Relaxed structures: GeSSe

In GeSSe, one S atom in 9 was replaced by N, P or I. All runs used one cell of 27 atoms, in which the atoms and the lattice relaxed.

N substituting for S in GeSSe (P3m1), 1 in 9, relaxed in PBE+D3(BJ) (VASP):
{"group": "R3m", "cell": {"a": 10.307, "c": 17.995}, "sites": [["Ge", "9b", 0.1983, 0.0992, 0.6812], ["Ge", "9b", 0.2209, 0.1104, 0.3348], ["Ge", "9b", 0.222, 0.4441, 0.669], ["N", "3a", 0, 0, 0.7284], ["S", "3a", 0, 0, 0.0799], ["S", "3a", 0, 0, 0.4131], ["S", "18c", 0.0017, 0.3313, 0.748], ["Se", "9b", 0.1072, 0.5536, 0.9154], ["Se", "9b", 0.1106, 0.2212, 0.5815], ["Se", "9b", 0.1106, 0.5553, 0.5816]]}

P substituting for S in GeSSe (P3m1), 1 in 9, relaxed in PBE+D3(BJ) (VASP):
{"group": "R3m", "cell": {"a": 10.63, "c": 16.633}, "sites": [["Ge", "9b", 0.2213, 0.1107, 0.3375], ["Ge", "9b", 0.2214, 0.1107, 0.6753], ["Ge", "9b", 0.2222, 0.4443, 0.6641], ["P", "3a", 0, 0, 0.7581], ["S", "3a", 0, 0, 0.0791], ["S", "3a", 0, 0, 0.4201], ["S", "18c", 0.0029, 0.3289, 0.0848], ["Se", "9b", 0.1086, 0.5543, 0.9153], ["Se", "9b", 0.1097, 0.5549, 0.5734], ["Se", "9b", 0.11, 0.2199, 0.579]]}

I substituting for S in GeSSe (P3m1), 1 in 9, relaxed in PBE+D3(BJ) (VASP):
{"group": "R3m", "cell": {"a": 10.614, "c": 18.181}, "sites": [["Ge", "9b", 0.2138, 0.4275, 0.3306], ["Ge", "9b", 0.2219, 0.111, 0.0036], ["Ge", "9b", 0.2222, 0.1111, 0.3358], ["I", "3a", 0, 0, 0.7688], ["S", "3a", 0, 0, 0.0795], ["S", "3a", 0, 0, 0.4103], ["S", "18c", 0.0005, 0.3294, 0.4114], ["Se", "9b", 0.1086, 0.2171, 0.2476], ["Se", "9b", 0.1088, 0.5544, 0.5865], ["Se", "9b", 0.1102, 0.2205, 0.5869]]}
